Relaxed structures: InGaAlSb3

One point defect at a time was put into InGaAlSb3: In vacancy (site 2 of 2); F interstitial. The perfect cell has 36 atoms. Its lattice was held, and the atoms relaxed.

InGaAlSb3 (P3m1), relaxed in r2SCAN:
{"group": "P3m1", "cell": {"a": 4.446, "c": 21.807}, "sites": [["Al", "1c", "2/3", "1/3", 0.3338], ["Al", "1c", "2/3", "1/3", 0.8335], ["Ga", "1a", 0, 0, 0.9946], ["Ga", "1b", "1/3", "2/3", 0.6719], ["In", "1a", 0, 0, 0.5022], ["In", "1b", "1/3", "2/3", 0.1629], ["Sb", "1a", 0, 0, 0.3724], ["Sb", "1a", 0, 0, 0.8724], ["Sb", "1b", "1/3", "2/3", 0.0333], ["Sb", "1b", "1/3", "2/3", 0.5506], ["Sb", "1c", "2/3", "1/3", 0.2117], ["Sb", "1c", "2/3", "1/3", 0.7108]]}

InGaAlSb3 (P3m1), relaxed in r2SCAN+D3(BJ)-ATM:
{"group": "P3m1", "cell": {"a": 4.427, "c": 21.719}, "sites": [["Al", "1c", "2/3", "1/3", 0.3338], ["Al", "1c", "2/3", "1/3", 0.8335], ["Ga", "1a", 0, 0, 0.9945], ["Ga", "1b", "1/3", "2/3", 0.672], ["In", "1a", 0, 0, 0.5021], ["In", "1b", "1/3", "2/3", 0.1628], ["Sb", "1a", 0, 0, 0.3724], ["Sb", "1a", 0, 0, 0.8723], ["Sb", "1b", "1/3", "2/3", 0.0332], ["Sb", "1b", "1/3", "2/3", 0.5507], ["Sb", "1c", "2/3", "1/3", 0.2117], ["Sb", "1c", "2/3", "1/3", 0.7108]]}

A neutral In vacancy (site 2 of 2) in InGaAlSb3 (P3m1), 36-atom cell, spin-polarized, relaxed in r2SCAN:
{"group": "P31m", "cell": {"a": 7.701, "c": 21.807}, "sites": [["Al", "3c", 0, 0.3299, 0.6602], ["Al", "3c", 0, 0.3352, 0.1696], ["Ga", "1a", 0, 0, 0.0073], ["Ga", "2b", "1/3", "2/3", 0.0062], ["Ga", "3c", 0, 0.6711, 0.3343], ["In", "2b", "1/3", "2/3", 0.4897], ["In", "3c", 0, 0.667, 0.8358], ["Sb", "1a", 0, 0, 0.1307], ["Sb", "1a", 0, 0, 0.6189], ["Sb", "2b", "1/3", "2/3", 0.129], ["Sb", "2b", "1/3", "2/3", 0.623], ["Sb", "3c", 0, 0.3328, 0.7847], ["Sb", "3c", 0, 0.3362, 0.293], ["Sb", "3c", 0, 0.667, 0.9665], ["Sb", "3c", 0, 0.7277, 0.4557]]}

A neutral In vacancy (site 2 of 2) in InGaAlSb3 (P3m1), 36-atom cell, spin-polarized, relaxed in PBEsol:
{"group": "P31m", "cell": {"a": 7.673, "c": 21.708}, "sites": [["Al", "3c", 0, 0.3251, 0.6583], ["Al", "3c", 0, 0.3355, 0.1707], ["Ga", "1a", 0, 0, 0.0074], ["Ga", "2b", "1/3", "2/3", 0.0062], ["Ga", "3c", 0, 0.6714, 0.3361], ["In", "2b", "1/3", "2/3", 0.489], ["In", "3c", 0, 0.6664, 0.8354], ["Sb", "1a", 0, 0, 0.1314], ["Sb", "1a", 0, 0, 0.6109], ["Sb", "2b", "1/3", "2/3", 0.1295], ["Sb", "2b", "1/3", "2/3", 0.6227], ["Sb", "3c", 0, 0.3321, 0.7834], ["Sb", "3c", 0, 0.3366, 0.2946], ["Sb", "3c", 0, 0.6669, 0.9663], ["Sb", "3c", 0, 0.7358, 0.4578]]}

A neutral In vacancy (site 2 of 2) in InGaAlSb3 (P3m1), 36-atom cell, spin-polarized, relaxed in r2SCAN+D3(BJ)-ATM:
{"group": "P31m", "cell": {"a": 7.668, "c": 21.719}, "sites": [["Al", "3c", 0, 0.3288, 0.6597], ["Al", "3c", 0, 0.3353, 0.1699], ["Ga", "1a", 0, 0, 0.0073], ["Ga", "2b", "1/3", "2/3", 0.0062], ["Ga", "3c", 0, 0.6714, 0.3347], ["In", "2b", "1/3", "2/3", 0.4896], ["In", "3c", 0, 0.6667, 0.8358], ["Sb", "1a", 0, 0, 0.1308], ["Sb", "1a", 0, 0, 0.617], ["Sb", "2b", "1/3", "2/3", 0.1291], ["Sb", "2b", "1/3", "2/3", 0.623], ["Sb", "3c", 0, 0.3324, 0.7843], ["Sb", "3c", 0, 0.3365, 0.2933], ["Sb", "3c", 0, 0.6669, 0.9665], ["Sb", "3c", 0, 0.7301, 0.4562]]}

A neutral F interstitial in InGaAlSb3 (P3m1), 36-atom cell, relaxed in r2SCAN:
{"group": "P31m", "cell": {"a": 7.701, "c": 21.807}, "sites": [["Al", "1a", 0, 0, 0.1672], ["Al", "1a", 0, 0, 0.6374], ["Al", "2b", "1/3", "2/3", 0.168], ["Al", "2b", "1/3", "2/3", 0.6723], ["F", "1a", 0, 0, 0.557], ["Ga", "3c", 0, 0.3328, 0.3297], ["Ga", "3c", 0, 0.666, 0.0067], ["In", "3c", 0, 0.317, 0.8381], ["In", "3c", 0, 0.6662, 0.5019], ["Sb", "1a", 0, 0, 0.2899], ["Sb", "1a", 0, 0, 0.776], ["Sb", "2b", "1/3", "2/3", 0.2907], ["Sb", "2b", "1/3", "2/3", 0.7943], ["Sb", "3c", 0, 0.3317, 0.9679], ["Sb", "3c", 0, 0.3329, 0.4506], ["Sb", "3c", 0, 0.6504, 0.632], ["Sb", "3c", 0, 0.6659, 0.129]]}

A neutral F interstitial in InGaAlSb3 (P3m1), 36-atom cell, relaxed in PBEsol:
{"group": "P31m", "cell": {"a": 7.673, "c": 21.708}, "sites": [["Al", "1a", 0, 0, 0.1668], ["Al", "1a", 0, 0, 0.6378], ["Al", "2b", "1/3", "2/3", 0.168], ["Al", "2b", "1/3", "2/3", 0.6728], ["F", "1a", 0, 0, 0.5566], ["Ga", "3c", 0, 0.3326, 0.3294], ["Ga", "3c", 0, 0.6657, 0.0063], ["In", "3c", 0, 0.3152, 0.8384], ["In", "3c", 0, 0.6648, 0.5021], ["Sb", "1a", 0, 0, 0.2898], ["Sb", "1a", 0, 0, 0.7744], ["Sb", "2b", "1/3", "2/3", 0.291], ["Sb", "2b", "1/3", "2/3", 0.7951], ["Sb", "3c", 0, 0.3313, 0.9679], ["Sb", "3c", 0, 0.3319, 0.4506], ["Sb", "3c", 0, 0.6504, 0.6322], ["Sb", "3c", 0, 0.6656, 0.1288]]}

A neutral F interstitial in InGaAlSb3 (P3m1), 36-atom cell, relaxed in r2SCAN+D3(BJ)-ATM:
{"group": "P31m", "cell": {"a": 7.668, "c": 21.719}, "sites": [["Al", "1a", 0, 0, 0.1671], ["Al", "1a", 0, 0, 0.6376], ["Al", "2b", "1/3", "2/3", 0.168], ["Al", "2b", "1/3", "2/3", 0.6725], ["F", "1a", 0, 0, 0.5568], ["Ga", "3c", 0, 0.3328, 0.3296], ["Ga", "3c", 0, 0.6659, 0.0066], ["In", "3c", 0, 0.3164, 0.8382], ["In", "3c", 0, 0.6659, 0.502], ["Sb", "1a", 0, 0, 0.2899], ["Sb", "1a", 0, 0, 0.7754], ["Sb", "2b", "1/3", "2/3", 0.2907], ["Sb", "2b", "1/3", "2/3", 0.7945], ["Sb", "3c", 0, 0.3315, 0.9679], ["Sb", "3c", 0, 0.3327, 0.4505], ["Sb", "3c", 0, 0.6503, 0.6321], ["Sb", "3c", 0, 0.6658, 0.129]]}
